Relaxed structures: InSb

A uniaxial stress strained InSb along [0001]. Positive strain is tensile. The atoms and the rest of the lattice relaxed, so that the only stress is the imposed one.

InSb (P63mc), relaxed in r2SCAN+D4+SOC (our DFT code):
{"group": "P6_3mc", "cell": {"a": 4.605, "c": 7.587}, "sites": [["In", "2b", "1/3", "2/3", 0], ["Sb", "2b", "1/3", "2/3", 0.3737]]}

InSb (P63mc), relaxed in PBE0 (VASP):
{"group": "P6_3mc", "cell": {"a": 4.612, "c": 7.563}, "sites": [["In", "2b", "1/3", "2/3", 0.9995], ["Sb", "2b", "1/3", "2/3", 0.3742]]}

InSb (P63mc), -0.75% uniaxial strain along [0001], relaxed in r2SCAN (our DFT code):
{"group": "P6_3mc", "cell": {"a": 4.63, "c": 7.553}, "sites": [["In", "2b", "1/3", "2/3", 0.9991], ["Sb", "2b", "1/3", "2/3", 0.3746]]}

InSb (P63mc), -0.75% uniaxial strain along [0001], relaxed in PBEsol (our DFT code):
{"group": "P6_3mc", "cell": {"a": 4.605, "c": 7.509}, "sites": [["In", "2b", "1/3", "2/3", 0.9991], ["Sb", "2b", "1/3", "2/3", 0.3746]]}

InSb (P63mc), -0.75% uniaxial strain along [0001], relaxed in r2SCAN+D4+SOC (our DFT code):
{"group": "P6_3mc", "cell": {"a": 4.612, "c": 7.53}, "sites": [["In", "2b", "1/3", "2/3", 0.9992], ["Sb", "2b", "1/3", "2/3", 0.3745]]}

InSb (P63mc), -0.75% uniaxial strain along [0001], relaxed in HSE06 (our DFT code):
{"group": "P6_3mc", "cell": {"a": 4.626, "c": 7.534}, "sites": [["In", "2b", "1/3", "2/3", 0.9989], ["Sb", "2b", "1/3", "2/3", 0.3748]]}

InSb (P63mc), -0.75% uniaxial strain along [0001], relaxed in PBE0 (VASP):
{"group": "P6_3mc", "cell": {"a": 4.62, "c": 7.506}, "sites": [["In", "2b", "1/3", "2/3", 0.9987], ["Sb", "2b", "1/3", "2/3", 0.375]]}

InSb (P63mc), -0.75% uniaxial strain along [0001], relaxed in LDA (CP2K):
{"group": "P6_3mc", "cell": {"a": 4.564, "c": 7.449}, "sites": [["In", "2b", "1/3", "2/3", 0.9992], ["Sb", "2b", "1/3", "2/3", 0.3745]]}

InSb (P63mc), +0.75% uniaxial strain along [0001], relaxed in r2SCAN (our DFT code):
{"group": "P6_3mc", "cell": {"a": 4.617, "c": 7.667}, "sites": [["In", "2b", "1/3", "2/3", 0.0005], ["Sb", "2b", "1/3", "2/3", 0.3732]]}

InSb (P63mc), +0.75% uniaxial strain along [0001], relaxed in PBEsol (our DFT code):
{"group": "P6_3mc", "cell": {"a": 4.59, "c": 7.622}, "sites": [["In", "2b", "1/3", "2/3", 0.0006], ["Sb", "2b", "1/3", "2/3", 0.3731]]}

InSb (P63mc), +0.75% uniaxial strain along [0001], relaxed in r2SCAN+D4+SOC (our DFT code):
{"group": "P6_3mc", "cell": {"a": 4.597, "c": 7.644}, "sites": [["In", "2b", "1/3", "2/3", 0.0007], ["Sb", "2b", "1/3", "2/3", 0.373]]}

InSb (P63mc), +0.75% uniaxial strain along [0001], relaxed in HSE06 (our DFT code):
{"group": "P6_3mc", "cell": {"a": 4.61, "c": 7.648}, "sites": [["In", "2b", "1/3", "2/3", 0.0004], ["Sb", "2b", "1/3", "2/3", 0.3733]]}

InSb (P63mc), +0.75% uniaxial strain along [0001], relaxed in PBE0 (VASP):
{"group": "P6_3mc", "cell": {"a": 4.605, "c": 7.619}, "sites": [["In", "2b", "1/3", "2/3", 0.0002], ["Sb", "2b", "1/3", "2/3", 0.3735]]}

InSb (P63mc), +0.75% uniaxial strain along [0001], relaxed in LDA (CP2K):
{"group": "P6_3mc", "cell": {"a": 4.549, "c": 7.561}, "sites": [["In", "2b", "1/3", "2/3", 0.0007], ["Sb", "2b", "1/3", "2/3", 0.373]]}

InSb (P63mc), +1.5% uniaxial strain along [0001], relaxed in r2SCAN (our DFT code):
{"group": "P6_3mc", "cell": {"a": 4.611, "c": 7.724}, "sites": [["In", "2b", "1/3", "2/3", 0.0012], ["Sb", "2b", "1/3", "2/3", 0.3725]]}

InSb (P63mc), +1.5% uniaxial strain along [0001], relaxed in PBEsol (our DFT code):
{"group": "P6_3mc", "cell": {"a": 4.583, "c": 7.679}, "sites": [["In", "2b", "1/3", "2/3", 0.0012], ["Sb", "2b", "1/3", "2/3", 0.3725]]}

InSb (P63mc), +1.5% uniaxial strain along [0001], relaxed in LDA (GPAW):
{"group": "P6_3mc", "cell": {"a": 4.515, "c": 7.57}, "sites": [["In", "2b", "1/3", "2/3", 0.0014], ["Sb", "2b", "1/3", "2/3", 0.3723]]}

InSb (P63mc), +1.5% uniaxial strain along [0001], relaxed in r2SCAN+D4+SOC (our DFT code):
{"group": "P6_3mc", "cell": {"a": 4.591, "c": 7.701}, "sites": [["In", "2b", "1/3", "2/3", 0.0014], ["Sb", "2b", "1/3", "2/3", 0.3723]]}

InSb (P63mc), +1.5% uniaxial strain along [0001], relaxed in HSE06 (our DFT code):
{"group": "P6_3mc", "cell": {"a": 4.6, "c": 7.705}, "sites": [["In", "2b", "1/3", "2/3", 0.0008], ["Sb", "2b", "1/3", "2/3", 0.3729]]}

InSb (P63mc), +1.5% uniaxial strain along [0001], relaxed in PBE0 (VASP):
{"group": "P6_3mc", "cell": {"a": 4.595, "c": 7.676}, "sites": [["In", "2b", "1/3", "2/3", 0.0008], ["Sb", "2b", "1/3", "2/3", 0.3729]]}

InSb (P63mc), +1.5% uniaxial strain along [0001], other dimensions held, relaxed in r2SCAN (our DFT code):
{"group": "P6_3mc", "cell": {"a": 4.623, "c": 7.724}, "sites": [["In", "2b", "1/3", "2/3", 0.001], ["Sb", "2b", "1/3", "2/3", 0.3727]]}

InSb (P63mc), +1.5% uniaxial strain along [0001], other dimensions held, relaxed in PBEsol (our DFT code):
{"group": "P6_3mc", "cell": {"a": 4.598, "c": 7.679}, "sites": [["In", "2b", "1/3", "2/3", 0.001], ["Sb", "2b", "1/3", "2/3", 0.3727]]}

InSb (P63mc), +1.5% uniaxial strain along [0001], other dimensions held, relaxed in r2SCAN+D4+SOC (our DFT code):
{"group": "P6_3mc", "cell": {"a": 4.605, "c": 7.701}, "sites": [["In", "2b", "1/3", "2/3", 0.0011], ["Sb", "2b", "1/3", "2/3", 0.3726]]}

InSb (P63mc), +1.5% uniaxial strain along [0001], other dimensions held, relaxed in HSE06 (our DFT code):
{"group": "P6_3mc", "cell": {"a": 4.618, "c": 7.705}, "sites": [["In", "2b", "1/3", "2/3", 0.0003], ["Sb", "2b", "1/3", "2/3", 0.3734]]}

InSb (P63mc), +1.5% uniaxial strain along [0001], other dimensions held, relaxed in PBE0 (VASP):
{"group": "P6_3mc", "cell": {"a": 4.612, "c": 7.676}, "sites": [["In", "2b", "1/3", "2/3", 0.0004], ["Sb", "2b", "1/3", "2/3", 0.3733]]}

InSb (P63mc), +1.5% uniaxial strain along [0001], other dimensions held, relaxed in LDA (CP2K):
{"group": "P6_3mc", "cell": {"a": 4.556, "c": 7.618}, "sites": [["In", "2b", "1/3", "2/3", 0.0011], ["Sb", "2b", "1/3", "2/3", 0.3726]]}
